Relaxed structures: Cu3ZnTe4

One point defect at a time was put into Cu3ZnTe4: Cu-on-Te antisite; O interstitial. The perfect cell has 32 atoms. Its lattice was held, and the atoms relaxed.

Cu3ZnTe4 (P-43m), relaxed in r2SCAN:
{"group": "P-43m", "cell": {"a": 5.778}, "sites": [["Cu", "3c", 0, 0.5, 0.5], ["Te", "4e", 0.2304, 0.2304, 0.7696], ["Zn", "1b", 0.5, 0.5, 0.5]]}

Cu3ZnTe4 (P-43m), relaxed in PBEsol:
{"group": "P-43m", "cell": {"a": 5.658}, "sites": [["Cu", "3c", 0, 0.5, 0.5], ["Te", "4e", 0.2229, 0.2229, 0.7771], ["Zn", "1b", 0.5, 0.5, 0.5]]}

Cu3ZnTe4 (P-43m), relaxed in r2SCAN+D4:
{"group": "P-43m", "cell": {"a": 5.732}, "sites": [["Cu", "3c", 0, 0.5, 0.5], ["Te", "4e", 0.228, 0.228, 0.772], ["Zn", "1b", 0.5, 0.5, 0.5]]}

A neutral Cu-on-Te antisite in Cu3ZnTe4 (P-43m), 32-atom cell, relaxed in r2SCAN:
{"group": "R3m", "cell": {"a": 16.343, "c": 10.008}, "sites": [["Cu", "3a", 0, 0, 0.2016], ["Cu", "9b", 0.0849, 0.1698, 0.6814], ["Cu", "9b", 0.1586, 0.0793, 0.3279], ["Cu", "18c", 0.0033, 0.2534, 0.9976], ["Te", "9b", 0.0011, 0.5005, 0.2373], ["Te", "9b", 0.0739, 0.1478, 0.9376], ["Te", "9b", 0.1681, 0.084, 0.586], ["Te", "18c", 0.0128, 0.2537, 0.2555], ["Zn", "3a", 0, 0, 0.4483], ["Zn", "9b", 0.0037, 0.5018, 0.5071]]}

A neutral Cu-on-Te antisite in Cu3ZnTe4 (P-43m), 32-atom cell, relaxed in PBEsol:
{"group": "R3m", "cell": {"a": 16.002, "c": 9.799}, "sites": [["Cu", "3a", 0, 0, 0.1784], ["Cu", "9b", 0.0855, 0.1709, 0.6857], ["Cu", "9b", 0.1598, 0.0799, 0.3212], ["Cu", "18c", 0.003, 0.2534, 0.9992], ["Te", "9b", 0.0009, 0.5004, 0.2309], ["Te", "9b", 0.0717, 0.1433, 0.9453], ["Te", "9b", 0.1699, 0.085, 0.5857], ["Te", "18c", 0.0199, 0.2586, 0.2597], ["Zn", "3a", 0, 0, 0.4372], ["Zn", "9b", 0.1667, 0.3333, 0.8416]]}

A neutral Cu-on-Te antisite in Cu3ZnTe4 (P-43m), 32-atom cell, relaxed in r2SCAN+D4:
{"group": "R3m", "cell": {"a": 16.211, "c": 9.927}, "sites": [["Cu", "3a", 0, 0, 0.1927], ["Cu", "9b", 0.0849, 0.1698, 0.6823], ["Cu", "9b", 0.1586, 0.0793, 0.3255], ["Cu", "18c", 0.0031, 0.2533, 0.9985], ["Te", "9b", 0.001, 0.5005, 0.2353], ["Te", "9b", 0.0733, 0.1466, 0.9398], ["Te", "9b", 0.169, 0.0845, 0.5856], ["Te", "18c", 0.0152, 0.2554, 0.2572], ["Zn", "3a", 0, 0, 0.4445], ["Zn", "9b", 0.0022, 0.5011, 0.5077]]}

A neutral O interstitial in Cu3ZnTe4 (P-43m), 32-atom cell, relaxed in r2SCAN:
33
Lattice="5.7783 5.7783 5.7783 -5.7783 5.7783 -5.7783 -5.7783 -5.7783 5.7783" pbc="T T T"
Zn -3.129 3.139 -2.981
Cu -5.773 2.923 -2.876
Cu -2.913 5.783 -2.876
O -2.344 2.355 -1.353
Te -7.085 1.376 -1.302
Te -4.622 4.633 -1.325
Te -1.366 7.095 -1.302
Cu -8.683 2.86 0.049
Cu -2.85 8.693 0.049
Cu -3.088 3.098 0.276
Te -7.025 4.375 1.247
Te -4.364 7.036 1.247
Te -1.327 -1.271 1.332
Te 1.282 1.338 1.332
Te -7.069 -1.333 1.394
Te -4.52 1.32 1.417
Te -1.31 4.531 1.417
Te 1.343 7.079 1.394
Cu -2.886 0.046 2.916
Zn -8.657 2.861 2.857
Zn -2.873 2.883 2.879
Cu -0.036 2.896 2.916
Zn -2.851 8.668 2.857
Cu -5.81 2.894 2.961
Cu -2.884 5.82 2.961
Te -4.432 -1.371 4.444
Te 1.381 4.442 4.444
Te -1.326 1.336 4.489
Te -4.384 4.395 4.504
Cu -2.85 2.861 5.893
Cu -2.851 -0.185 8.575
Cu 0.195 2.861 8.575
Te -0.98 0.99 9.895

A neutral O interstitial in Cu3ZnTe4 (P-43m), 32-atom cell, relaxed in PBEsol:
33
Lattice="5.6576 5.6576 5.6576 -5.6576 5.6576 -5.6576 -5.6576 -5.6576 5.6576" pbc="T T T"
Zn -3.039 3.049 -2.956
Cu -5.673 2.859 -2.846
Cu -2.849 5.683 -2.846
O -2.3 2.311 -1.3
Te -4.534 4.544 -1.291
Te -6.881 1.307 -1.233
Te -1.296 6.891 -1.233
Cu -8.498 2.806 0.033
Cu -2.796 8.508 0.033
Cu -3.038 3.048 0.312
Te -1.268 -1.195 1.247
Te 1.205 1.278 1.247
Te -6.844 4.329 1.184
Te -4.319 6.854 1.184
Te -6.874 -1.258 1.306
Te 1.268 6.884 1.306
Te -4.473 1.248 1.364
Te -1.238 4.483 1.364
Zn -8.486 2.795 2.814
Zn -2.806 2.816 2.845
Zn -2.785 8.497 2.814
Cu -2.83 0.02 2.862
Cu -5.7 2.841 2.905
Cu -0.01 2.84 2.862
Cu -2.831 5.71 2.905
Te -4.396 -1.293 4.409
Te -1.251 1.261 4.427
Te 1.303 4.406 4.409
Te -4.327 4.337 4.458
Cu -2.779 2.789 5.762
Cu -2.803 -0.183 8.397
Cu 0.193 2.813 8.397
Te -0.917 0.927 9.734

A neutral O interstitial in Cu3ZnTe4 (P-43m), 32-atom cell, relaxed in r2SCAN+D4:
33
Lattice="5.7316 5.7316 5.7316 -5.7316 5.7316 -5.7316 -5.7316 -5.7316 5.7316" pbc="T T T"
Zn -3.095 3.105 -2.97
Cu -5.732 2.898 -2.862
Cu -2.888 5.742 -2.862
Te -7.009 1.349 -1.277
O -2.323 2.334 -1.339
Te -4.589 4.599 -1.314
Te -1.339 7.019 -1.277
Cu -8.61 2.84 0.041
Cu -2.829 8.621 0.041
Cu -3.069 3.08 0.282
Te -6.963 4.356 1.227
Te -4.346 6.973 1.227
Te -1.31 -1.247 1.305
Te 1.257 1.32 1.305
Te -6.996 -1.307 1.364
Te -4.498 1.295 1.39
Te -1.284 4.508 1.39
Te 1.318 7.006 1.364
Zn -8.589 2.837 2.843
Zn -2.826 8.599 2.843
Cu -2.866 0.042 2.894
Cu -5.766 2.871 2.935
Zn -2.845 2.856 2.856
Cu -0.032 2.876 2.894
Cu -2.861 5.776 2.935
Te -4.415 -1.343 4.427
Te 1.354 4.425 4.427
Te -1.301 1.311 4.463
Te -4.357 4.367 4.478
Cu -2.824 2.834 5.847
Cu -2.828 -0.177 8.513
Cu 0.188 2.839 8.513
Te -0.955 0.965 9.849
